La4BiSb2Te (P-1)

La4BiSb2Te was built from La4BiAs2Te (P2/m) by rearranging the As and Bi atoms into a pattern of space group P-1, then replacing As by Sb.

How was it computed?
We optimised the atoms and lattice with plane-wave r2SCAN in VASP, keeping the symmetry. For comparison we relaxed it with PBEsol (VASP) and the machine-learned potential PET-OMat-S.

Computing times, on virtual CPUs of a shared Intel Xeon server
Method | k-points | One run
r2SCAN (VASP) | 4×4×4 | 17 min on 16 CPUs
PBEsol (VASP) | 4×4×4 | 5.1 min on 16 CPUs
PET-OMat-S | n/a | under 1 s on 1 CPU
One run is the wall time to compute the 16-atom cell from scratch, at fixed geometry with those k-points, plus any analysis of its bands, orbitals and charges, which differs between methods.

The density of states is a broadened average over interpolated bands, and can be 20% or more from the value at the Fermi level itself.

Where are the atoms?
The crystal is triclinic (P-1). Its primitive cell in fractional coordinates:
a, b, c = 9.281, 9.282, 9.283 Å; α, β, γ = 119.97°, 119.97°, 60.06°
Sb 0.5 0 0.5
Sb 0 0 0.5
Sb 0.5 0.5 0.5
Sb 0 0 0
Bi 0 0.5 0.5
Bi 0.5 0.5 0
Te 0 0.5 0
Te 0.5 0 0
La 0.2501 0.2468 0.744
La 0.7481 0.7519 0.7457
La 0.7499 0.7532 0.256
La 0.2519 0.2481 0.2543
La 0.2512 0.7542 0.2542
La 0.7526 0.2494 0.2526
La 0.2474 0.7506 0.7474
La 0.7488 0.2458 0.7458

What does the calculation predict?
Property | Method and value
Formation energy (eV/atom) | r2SCAN gives −1.597, PBEsol gives −1.324, PET-OMat-S gives −1.325
Volume per atom (Å³) | r2SCAN gives 35.37, PBEsol gives 33.73, PET-OMat-S gives 35.30
Bulk modulus (GPa) | PET-OMat-S gives 50
Density of states within 0.4 eV of E_F (states/eV per atom) | r2SCAN gives 0.33, PBEsol gives 0.34

It has no band gap in r2SCAN, and the states at the Fermi level are mainly La d and La f.

What is known of its stability?
At 0 K, PET-OMat-S finds no imaginary vibration at the zone centre.